Relaxed structures: CsHg4As3

In CsHg4As3, every Cs atom was replaced by Na, K or Rb. Each began in the structure of CsHg4As3, and the atoms and the lattice relaxed within its symmetry.

RbHg4As3 (P4/mmm), held on the lattice of CsHg4As3, relaxed in PBE (VASP) (doubtful):
{"group": "P4/mmm", "cell": {"a": 4.869, "c": 9.877}, "sites": [["As", "1a", 0, 0, 0], ["As", "2h", 0.5, 0.5, 0.3097], ["Hg", "4i", 0, 0.5, 0.1688], ["Rb", "1b", 0, 0, 0.5]]}
